Relaxed structures: Co5Pd

Films of Co5Pd were cut with (10-10) or (11-20) faces. Each has the bulk's composition, and bare surfaces. Indices refer to the conventional cell of the ordered crystal (P-3m1). On the cubic axes of the simpler crystal in which Co and Pd aren't told apart, (10-10) is of the type {211} and (11-20) is of the type {110}. The in-plane lattice was held at the bulk's, and all atoms relaxed.

Co5Pd (P-3m1), spin-polarized, relaxed in r2SCAN:
{"group": "P-3m1", "cell": {"a": 2.551, "c": 12.387}, "sites": [["Co", "1a", 0, 0, 0], ["Co", "2d", "1/3", "2/3", 0.1625], ["Co", "2d", "1/3", "2/3", 0.6788], ["Pd", "1b", 0, 0, 0.5]]}

The (10-10) surface of Co5Pd (P-3m1), 13.1 Å film, spin-polarized, relaxed in r2SCAN:
36
Lattice="2.5501 0 0 0 12.3817 0 0 0 25.4142" pbc="T T F"
Pd 1.275 5.516 6.538
Co 0 1.48 6.697
Co 0 7.714 7.176
Co 1.275 11.989 7.496
Co 0 3.605 7.815
Co 0 9.987 8.154
Co 1.275 1.747 8.717
Pd 0 5.893 8.994
Co 1.275 8.153 9.133
Co 0 12.179 9.517
Co 1.275 3.854 10.013
Co 1.275 10.246 10.286
Co 0 1.913 10.846
Co 0 8.35 11.186
Pd 1.275 6.145 11.454
Co 1.275 12.319 11.647
Co 0 3.978 12.145
Co 0 10.362 12.453
Co 1.275 2.02 12.962
Co 1.275 8.404 13.269
Co 0 0.063 13.767
Pd 0 6.237 13.961
Co 1.275 4.032 14.228
Co 1.275 10.469 14.568
Co 0 2.136 15.128
Co 0 8.528 15.401
Co 1.275 0.202 15.897
Co 0 4.229 16.281
Pd 1.275 6.488 16.42
Co 0 10.635 16.698
Co 1.275 2.395 17.26
Co 1.275 8.776 17.599
Co 0 0.393 17.918
Co 1.275 4.668 18.238
Co 1.275 10.902 18.717
Pd 0 6.866 18.876

The (10-10) surface of Co5Pd (P-3m1), 13.1 Å film, spin-polarized, relaxed in PBEsol:
36
Lattice="2.5296 0 0 0 12.2025 0 0 0 25.4142" pbc="T T F"
Pd 1.265 5.507 6.662
Co 0 1.737 6.793
Co 0 7.693 7.1
Co 1.265 12.034 7.517
Co 0 3.711 8.01
Co 0 10.061 8.12
Co 1.265 1.853 8.812
Co 1.265 8.224 8.972
Pd 0 5.992 9.098
Co 0 12.11 9.544
Co 1.265 3.894 10.13
Co 1.265 10.18 10.251
Co 0 1.956 10.93
Co 0 8.246 11.029
Pd 1.265 6.081 11.513
Co 1.265 12.178 11.668
Co 0 3.936 12.276
Co 0 10.201 12.386
Co 1.265 2.002 13.028
Co 1.265 8.266 13.139
Co 0 0.024 13.746
Pd 0 6.122 13.901
Co 1.265 3.956 14.385
Co 1.265 10.247 14.484
Co 0 2.023 15.163
Co 0 8.308 15.284
Co 1.265 0.093 15.871
Pd 1.265 6.211 16.317
Co 0 3.979 16.442
Co 0 10.349 16.602
Co 1.265 2.142 17.294
Co 1.265 8.492 17.404
Co 0 0.169 17.897
Co 1.265 4.509 18.314
Co 1.265 10.466 18.622
Pd 0 6.696 18.752

The (11-20) surface of Co5Pd (P-3m1), 7.6 Å film, spin-polarized, relaxed in r2SCAN:
36
Lattice="12.3817 0 0 0 4.4169 0 0 0 19.3241" pbc="T T F"
Pd 6.191 2.208 6.155
Co 3.987 0.717 6.693
Co 8.395 3.699 6.693
Co 10.368 0.767 6.77
Co 0 2.208 6.783
Co 2.014 3.65 6.77
Pd 6.191 0 7.564
Co 8.337 1.497 7.696
Co 4.045 2.92 7.696
Co 0 0 7.785
Co 2.035 1.45 7.794
Co 10.346 2.967 7.794
Pd 6.191 2.208 8.949
Co 4.007 0.679 9.08
Co 10.358 0.774 9.072
Co 0 2.208 9.081
Co 2.024 3.643 9.072
Co 8.375 3.738 9.08
Co 0 0 10.243
Co 8.375 1.53 10.244
Co 4.007 2.887 10.244
Co 2.024 1.435 10.252
Co 10.358 2.982 10.252
Pd 6.191 0 10.375
Co 10.346 0.759 11.531
Co 0 2.208 11.539
Co 2.035 3.658 11.531
Co 4.045 0.712 11.628
Co 8.337 3.705 11.628
Pd 6.191 2.208 11.76
Co 0 0 12.541
Co 2.014 1.441 12.554
Co 8.395 1.491 12.631
Co 3.987 2.926 12.631
Co 10.368 2.975 12.554
Pd 6.191 0 13.169

The (11-20) surface of Co5Pd (P-3m1), 7.6 Å film, spin-polarized, relaxed in PBEsol:
36
Lattice="12.2025 0 0 0 4.3815 0 0 0 19.3241" pbc="T T F"
Pd 6.101 2.191 6.213
Co 3.915 0.712 6.698
Co 8.288 3.669 6.698
Co 10.23 0.741 6.751
Co 0 2.191 6.777
Co 1.973 3.641 6.751
Pd 6.101 0 7.582
Co 8.244 1.484 7.712
Co 3.959 2.898 7.712
Co 0 0 7.792
Co 1.991 1.436 7.795
Co 10.211 2.945 7.795
Pd 6.101 2.191 8.962
Co 3.955 0.68 9.055
Co 10.184 0.769 9.061
Co 0 2.191 9.077
Co 2.018 3.613 9.061
Co 8.247 3.701 9.055
Co 0 0 10.247
Co 2.018 1.422 10.263
Co 8.247 1.51 10.27
Co 3.955 2.871 10.27
Co 10.184 2.959 10.263
Pd 6.101 0 10.362
Co 10.211 0.755 11.529
Co 0 2.191 11.532
Co 1.991 3.627 11.529
Co 3.959 0.707 11.612
Co 8.244 3.674 11.612
Pd 6.101 2.191 11.743
Co 0 0 12.547
Co 1.973 1.45 12.573
Co 8.288 1.479 12.626
Co 3.915 2.903 12.626
Co 10.23 2.932 12.573
Pd 6.101 0 13.111
